Relaxed structures: Ta2NbV3N6

One point defect at a time was put into Ta2NbV3N6: N vacancy; Nb-on-Ta antisite (site 1 of 2). The perfect cell has 36 atoms. Its lattice was held, and the atoms relaxed.

A neutral N vacancy in Ta2NbV3N6 (P-6), 36-atom cell, relaxed in r2SCAN:
35
Lattice="-2.5292 -4.3807 5.6592 5.0584 0 5.6592 -2.5292 4.3807 5.6592" pbc="T T T"
Nb -0.006 0.009 2.807
N -0.975 -1.245 4.277
N 1.566 -0.191 4.276
V -2.523 -1.448 5.644
V 2.521 -1.461 5.656
Ta 0.001 0.033 5.666
Ta -2.526 4.365 5.651
N -0.971 -1.272 7.037
N 1.598 -0.196 7.049
V -2.509 1.46 7.024
V -0.015 -2.917 7.055
N -0.604 1.498 7.064
V 2.552 1.458 7.087
Ta -2.524 -1.496 8.481
Ta 2.53 -1.458 8.483
Nb -0.009 0.002 8.498
Ta -0.002 2.922 8.504
V -0.033 -2.919 9.919
N 1.896 -2.902 9.928
N -1.004 -1.29 9.948
N -3.455 -0.263 9.943
N 1.594 -0.179 9.927
V 2.568 1.447 9.899
V -2.554 1.455 9.924
N -0.65 1.485 9.942
N 1.559 3.07 9.935
Ta 0.001 0.006 11.321
V -2.503 -1.44 11.367
N 1.919 -2.897 12.651
N -0.955 -1.28 12.719
N -3.46 -0.199 12.716
N 1.611 -0.198 12.695
N -0.637 1.481 12.707
N 1.552 3.085 12.685
Nb 0.011 -0.012 14.15

A neutral N vacancy in Ta2NbV3N6 (P-6), 36-atom cell, relaxed in PBEsol:
35
Lattice="-2.5176 -4.3605 5.6269 5.0351 0 5.6269 -2.5176 4.3605 5.6269" pbc="T T T"
Nb -0.006 -0.006 2.788
N -0.978 -1.243 4.254
N 1.559 -0.197 4.252
V 2.507 -1.456 5.624
V -2.512 -1.443 5.615
Ta -0.005 0.033 5.627
V -0.016 -2.901 7.01
N -0.972 -1.262 6.994
N 1.587 -0.201 7.004
V -2.497 1.454 6.984
N -0.594 1.497 7.012
V 2.537 1.451 7.035
Ta -2.514 -1.491 8.439
Ta 2.515 -1.451 8.435
Nb -0.01 0.004 8.446
Ta 0.001 2.908 8.454
V 2.572 1.441 9.849
V -0.032 -2.906 9.871
N 1.89 -2.885 9.874
N -1.002 -1.277 9.892
N -3.441 -0.261 9.887
N 1.589 -0.18 9.872
V -2.541 1.448 9.87
N -0.641 1.481 9.886
N 1.551 3.055 9.881
Ta 2.519 4.346 11.247
V -2.494 -1.417 11.305
Ta 0.004 0.006 11.257
N 1.914 -2.884 12.589
N -0.952 -1.27 12.647
N -3.443 -0.202 12.641
N 1.606 -0.204 12.626
N -0.63 1.476 12.633
N 1.537 3.07 12.61
Nb 0.012 -0.012 14.071

A neutral Nb-on-Ta antisite (site 1 of 2) in Ta2NbV3N6 (P-6), 36-atom cell, relaxed in r2SCAN:
{"group": "R3", "cell": {"a": 8.761, "c": 16.978}, "sites": [["N", "9b", 0.2049, 0.4548, 0.0819], ["N", "9b", 0.2049, 0.4548, 0.9181], ["N", "9b", 0.2053, 0.4559, 0.2518], ["N", "9b", 0.2053, 0.4559, 0.4147], ["N", "9b", 0.2057, 0.4561, 0.7483], ["N", "9b", 0.2057, 0.4561, 0.5852], ["Nb", "3a", 0, 0, 0.167], ["Nb", "3a", 0, 0, 0.3333], ["Nb", "3a", 0, 0, 0.4997], ["Nb", "3a", 0, 0, 0.8333], ["Ta", "3a", 0, 0, 0.0001], ["Ta", "3a", 0, 0, 0.6666], ["Ta", "9b", 0, 0.333, 0.8333], ["V", "9b", 0.0001, 0.6667, 0.9167], ["V", "9b", 0.0001, 0.6667, 0.0834], ["V", "9b", 0.0002, 0.334, 0.6667]]}

A neutral Nb-on-Ta antisite (site 1 of 2) in Ta2NbV3N6 (P-6), 36-atom cell, relaxed in PBEsol:
{"group": "R3", "cell": {"a": 8.721, "c": 16.881}, "sites": [["N", "9b", 0.2044, 0.455, 0.0816], ["N", "9b", 0.2044, 0.455, 0.9184], ["N", "9b", 0.2046, 0.4559, 0.2519], ["N", "9b", 0.2047, 0.4559, 0.4146], ["N", "9b", 0.205, 0.4561, 0.7482], ["N", "9b", 0.205, 0.4561, 0.5853], ["Nb", "3a", 0, 0, 0.167], ["Nb", "3a", 0, 0, 0.3333], ["Nb", "3a", 0, 0, 0.4997], ["Nb", "3a", 0, 0, 0.8333], ["Ta", "3a", 0, 0, 0.0001], ["Ta", "3a", 0, 0, 0.6665], ["Ta", "9b", 0, 0.3331, 0.8333], ["V", "9b", 0, 0.6668, 0.2509], ["V", "9b", 0.0001, 0.3339, 0.6667], ["V", "9b", 0.0001, 0.6667, 0.0825]]}
